Relaxed structures: Ru2Co5

The outermost plane of Ru on both faces of a (0001) film of Ru2Co5 was replaced by Fe, Cu or Ir. The film has 7 atoms in its cell. They relaxed, at the in-plane lattice that an earlier step gave it.

A (0001) film of Ru2Co5, about 14 Å thick ({111} on the underlying cubic axes), spin-polarized, relaxed in PBEsol:
7
Lattice="2.5548 0 0 -1.2774 2.2125 0 0 0 24.9978" pbc="T T F"
Ru 1.277 0.738 6.568
Co 0 1.475 8.588
Co 0 0 10.551
Co 1.277 0.738 12.499
Co 0 1.475 14.447
Co 0 0 16.409
Ru 1.277 0.738 18.43

A (0001) film of Ru2Co5, about 14 Å thick ({111} on the underlying cubic axes), with Fe for the outermost Ru, spin-polarized, relaxed in PBEsol:
7
Lattice="2.5548 0 0 -1.2774 2.2125 0 0 0 24.8622" pbc="T T F"
Fe 1.277 0.738 6.552
Co 0 1.475 8.538
Co 0 0 10.475
Co 1.277 0.738 12.431
Co 0 1.475 14.387
Co 0 0 16.324
Fe 1.277 0.738 18.31

A (0001) film of Ru2Co5, about 14 Å thick ({111} on the underlying cubic axes), with Cu for the outermost Ru, spin-polarized, relaxed in PBEsol:
7
Lattice="2.5548 0 0 -1.2774 2.2125 0 0 0 24.8622" pbc="T T F"
Cu 1.277 0.738 6.538
Co 0 1.475 8.556
Co 0 0 10.465
Co 1.277 0.738 12.431
Co 0 1.475 14.397
Co 0 0 16.306
Cu 1.277 0.738 18.324

A (0001) film of Ru2Co5, about 14 Å thick ({111} on the underlying cubic axes), with Ir for the outermost Ru, spin-polarized, relaxed in PBEsol:
7
Lattice="2.5548 0 0 -1.2774 2.2125 0 0 0 24.8622" pbc="T T F"
Ir 1.277 0.738 6.432
Co 0 1.475 8.521
Co 0 0 10.477
Co 1.277 0.738 12.431
Co 0 1.475 14.385
Co 0 0 16.341
Ir 1.277 0.738 18.43
